Relaxed structures: SnSi3

Films of SnSi3 with (11-20) faces were cut to different thicknesses. Hydrogen caps every broken bond. The in-plane lattice was held at the bulk's, and all atoms relaxed.

The (11-20) surface of SnSi3 (R3m), 4.0 Å film, hydrogen-capped, relaxed in PBEsol (GPAW):
16
Lattice="7.0166 -0.0017 0 -2.3197 6.5941 0 0 0 17.8119" pbc="T T F"
H 0.411 4.843 6.465
H 1.758 0.99 6.665
H 5.116 1.187 6.738
H 4.325 4.595 6.747
Sn 1.17 4.149 7.849
Si 1.057 1.59 7.858
Si 5.878 0.784 7.978
Si 3.595 5.019 7.997
Si 4.754 1.722 9.815
Si 4.718 4.081 9.834
Sn 2.33 0.852 9.963
Si -0.102 4.887 9.954
H 5.485 1.298 11.065
H 0.598 4.287 11.147
H 3.956 4.484 11.074
H 1.571 1.546 11.347

The (11-20) surface of SnSi3 (R3m), 6.0 Å film, hydrogen-capped, relaxed in PBEsol (GPAW):
20
Lattice="7.0166 -0.0017 0 -2.3197 6.5941 0 0 0 19.8283" pbc="T T F"
H 0.465 4.878 6.421
H 1.692 0.953 6.607
H 5.065 1.164 6.801
H 4.375 4.628 6.799
Si 1.041 1.589 7.811
Sn 1.193 4.142 7.804
Si 5.861 0.792 8.032
Si 3.614 5.016 8.046
Sn 2.317 0.844 9.914
Si 4.769 1.708 9.914
Si 4.724 4.099 9.914
Si -0.075 4.876 9.914
Si 5.861 0.792 11.796
Si 3.614 5.016 11.783
Si 1.041 1.589 12.018
Sn 1.193 4.142 12.025
H 5.065 1.164 13.027
H 4.375 4.628 13.03
H 1.692 0.953 13.222
H 0.465 4.878 13.407

The (11-20) surface of SnSi3 (R3m), 8.1 Å film, hydrogen-capped, relaxed in PBEsol (GPAW):
24
Lattice="7.0166 -0.0017 0 -2.3197 6.5941 0 0 0 21.8447" pbc="T T F"
H 0.496 4.886 6.368
H 1.665 0.938 6.569
H 5.036 1.164 6.856
H 4.399 4.632 6.851
Si 1.04 1.588 7.779
Sn 1.189 4.14 7.763
Si 5.866 0.794 8.065
Si 3.604 5.014 8.079
Sn 2.335 0.843 9.875
Si -0.089 4.883 9.867
Si 4.789 1.704 9.964
Si 4.709 4.108 9.961
Si 5.869 0.811 11.884
Si 3.629 5.001 11.88
Si 1.071 1.586 11.978
Sn 1.175 4.14 11.97
Si 4.764 1.717 13.765
Si 4.706 4.091 13.78
Sn 2.349 0.843 14.081
Si -0.12 4.885 14.066
H 5.559 1.335 14.993
H 3.876 4.461 14.989
H 0.505 4.235 15.276
H 1.656 1.589 15.477
